Relaxed structures: Au6Si

In Au6Si, a fraction x of the Si atoms was replaced by In. Every composition used one cell of 14 atoms with 2 of these sites, and the atoms and the lattice relaxed.

Au6Si (R-3), relaxed in PBEsol (VASP) (doubtful):
{"group": "R-3", "cell": {"a": 11.657, "c": 3.005}, "sites": [["Au", "18f", 0.0341, 0.2246, 0.7441], ["Si", "3a", 0, 0, 0]]}

Au6Si (R-3), relaxed in PBEsol+SOC (our DFT code):
{"group": "R-3", "cell": {"a": 11.618, "c": 3.005}, "sites": [["Au", "18f", 0.0341, 0.2245, 0.7447], ["Si", "3a", 0, 0, 0]]}

Au12InSi (R-3), relaxed in PBEsol+SOC (our DFT code):
{"group": "R-3", "cell": {"a": 11.819, "c": 5.971}, "sites": [["Au", "18f", 0.0367, 0.2084, 0.6598], ["Au", "18f", 0.0416, 0.2526, 0.1281], ["In", "3a", 0, 0, 0], ["Si", "3b", 0, 0, 0.5]]}

Au12InSi (R-3), relaxed in r2SCAN (VASP) (doubtful: it relaxed to a cell whose proportions differ from the given one's by over 8%):
{"group": "R-3", "cell": {"a": 11.561, "c": 6.621}, "sites": [["Au", "18f", 0.0276, 0.197, 0.6811], ["Au", "18f", 0.0468, 0.2638, 0.1104], ["In", "3a", 0, 0, 0], ["Si", "3b", 0, 0, 0.5]]}

Au6In (R-3), relaxed in PBEsol+SOC (our DFT code):
{"group": "R-3", "cell": {"a": 12.204, "c": 2.856}, "sites": [["Au", "18f", 0.0527, 0.2426, 0.6291], ["In", "3a", 0, 0, 0]]}

Au6In (R-3), relaxed in r2SCAN (VASP):
{"group": "R-3", "cell": {"a": 12.381, "c": 2.887}, "sites": [["Au", "18f", 0.0531, 0.2427, 0.6248], ["In", "3a", 0, 0, 0]]}
